Relaxed structures: Ti2InC

In Ti2InC, every C atom was replaced by B, N or Ge. Each began in the structure of Ti2InC, and the atoms and the lattice relaxed within its symmetry.

Ti2InB (P63/mmc), relaxed in r2SCAN:
{"group": "P6_3/mmc", "cell": {"a": 3.217, "c": 14.463}, "sites": [["B", "2a", 0, 0, 0], ["In", "2d", "1/3", "2/3", 0.75], ["Ti", "4f", "1/3", "2/3", 0.0814]]}

Ti2InGe (P63/mmc), relaxed in r2SCAN:
{"group": "P6_3/mmc", "cell": {"a": 3.504, "c": 14.59}, "sites": [["Ge", "2a", 0, 0, 0], ["In", "2d", "1/3", "2/3", 0.75], ["Ti", "4f", "1/3", "2/3", 0.1015]]}

Ti2InB (P63/mmc), held on the lattice of Ti2InC, relaxed in PBEsol:
{"group": "P6_3/mmc", "cell": {"a": 3.108, "c": 14.032}, "sites": [["B", "2a", 0, 0, 0], ["In", "2d", "1/3", "2/3", 0.75], ["Ti", "4f", "1/3", "2/3", 0.0839]]}

Ti2InB (P63/mmc), held on the lattice of Ti2InC, relaxed in r2SCAN:
{"group": "P6_3/mmc", "cell": {"a": 3.132, "c": 14.141}, "sites": [["B", "2a", 0, 0, 0], ["In", "2d", "1/3", "2/3", 0.75], ["Ti", "4f", "1/3", "2/3", 0.0834]]}
